Computed properties of MnAsSiO (Pmma)

MnAsSiO was built from CrAsSiO (Pmc21) by replacing Cr by V, then replacing V by Mn.

How was it computed?
We optimised the atoms and lattice with plane-wave PBEsol in VASP, keeping the symmetry. We then ran the hybrid HSE06 (VASP) on the result. For comparison we relaxed it with the machine-learned potential PET-OMat-S.

Computing times, on virtual CPUs of a shared Intel Xeon server
Method | k-points | One run
PBEsol (VASP) | 10×7×7 | not given
MS-B86bl (VASP) | 10×7×7 | not given
r2SCAN (VASP) | 10×7×7 | not given
HSE06 (VASP) | 8×6×6 | not given
PET-OMat-S | n/a | under 1 s on 1 CPU
PBEsol+DMFT (w2dynamics) | 10×6×6 | 5.2 min on 8 CPUs
One run is the wall time to compute the 8-atom cell from scratch, at fixed geometry with those k-points, plus any analysis of its bands, orbitals and charges, which differs between methods. HSE06 (VASP) takes its exact exchange from every second k-point along each axis. DMFT's k-points and times are for primitive cells, which can have fewer atoms, and one run covers its bands and all the iterations of its loop.

A machine-learned potential finds that this structure, once disturbed, distorts and gains at least 267 meV per atom. The formation energy's elemental references include antiferromagnetic fcc Mn. HSE06 tends to make a metal's bands too wide and its moments too large, so a GGA is often nearer to measurement. The density of states is a broadened average over interpolated bands, and can be 20% or more from the value at the Fermi level itself. Bulk MnAsSiO was computed with parallel spins. At its relaxed geometry under PBEsol, the lower of two antiparallel starts ends about 25 meV per magnetic atom lower, so the moment, gap and stability given are not the ground state's.

Where are the atoms?
data_MnAsSiO
_symmetry_space_group_name_H-M 'Pmma'
_symmetry_Int_Tables_number 51
_cell_length_a 5.241
_cell_length_b 3.788
_cell_length_c 5.479
_cell_angle_alpha 90
_cell_angle_beta 90
_cell_angle_gamma 90
loop_
_atom_site_label
_atom_site_fract_x
_atom_site_fract_y
_atom_site_fract_z
O1 0.25 0 0.2759
Si1 0.25 0.5 0.3146
Mn1 0 0 0
As1 0.75 0.5 0.2233

What does the calculation predict?
Formation energy (eV/atom): PBEsol gives −0.520
Spin moment per atom (μB): PBEsol gives 0.73, HSE06 gives 1.11
Volume per atom (Å³): PBEsol gives 13.60, PET-OMat-S gives 15.71
Density of states at E_F (states/eV per atom): PBEsol gives 0.58, HSE06 gives 0.19

It has no band gap in PBEsol, and the states at the Fermi level are mainly Mn d. It has none in HSE06 either. In GPAW, PBEsol gives a formation energy of −0.468 eV/atom. Dynamical mean-field theory (PBEsol+DMFT in w2dynamics; U = 6.8 eV and J = 0.76 eV on Mn d; a static U of 2 eV on As p and 8 eV on O p) describes the paramagnet at 600 K. Such results depend on U and J, and some true Mott insulators stay metals. The paramagnet is a bad metal, in which d electrons of Mn scatter too strongly to form quasiparticles, so it has no mass enhancement. It has unscreened d moments of up to 3.5 μB.

What is known of its stability?
At 0 K, PET-OMat-S finds it unstable, with imaginary vibration at the zone centre (down to 185i cm⁻¹).